Crystal record: Zr3GeO8 (Pmm2)

Zr3GeO8 was derived from Zr3TiO8 (Pmm2; itself made from ZrO2 by substitution) by replacing Ti by Ge.

We optimised the atoms and lattice with plane-wave PBEsol in VASP, keeping the symmetry. We then ran r2SCAN (VASP) on the result. For comparison we relaxed it with the machine-learned potential MACE-MPA-0.

Computing times, on virtual CPUs of a shared server
Method | k-points | One run
PBEsol (VASP) | 8×4×5 | 3.1 min on 2 CPUs
r2SCAN (VASP) | 8×4×5 | 4.7 min on 4 CPUs
MACE-MPA-0 | n/a | under 1 s on 1 CPU
One run is the wall time to compute the 12-atom cell from scratch, at fixed geometry with those k-points, plus any analysis of its bands, orbitals and charges, which differs between methods.

A machine-learned potential finds that this structure, once disturbed, distorts and gains at least 47 meV per atom.

Orthorhombic, Pmm2 (No. 25), with a = 3.521 Å, b = 7.058 Å, c = 5.292 Å
O 2h (1/2, 0.230, 0.674), 2h (1/2, 0.257, 0.188), 1a (0, 0, 0.354), 1a (0, 0, 0.850), 1b (0, 1/2, 0.293), 1b (0, 1/2, 0.784)
Ge 1c (1/2, 0, 0.514)
Zr 2g (0, 0.252, 0.999), 1d (1/2, 1/2, 0.485)

Zr has 8 O at 1.95 to 2.59 Å; Ge has 4 O at 1.83 to 1.95 Å.

At 0 K, MACE-MPA-0 finds it unstable against strain.

Band gap (eV): PBEsol gives 2.08, r2SCAN gives 2.61
Formation energy (eV/atom): PBEsol gives −2.998, MACE-MPA-0 gives −2.977
Volume per atom (Å³): PBEsol gives 10.96, MACE-MPA-0 gives 11.53
Harmonic-mean electron mass (m_e): PBEsol gives 0.487

In PBEsol the gap is nearly direct; the valence edge is mainly O p; the conduction edge is mainly Ge s and O p.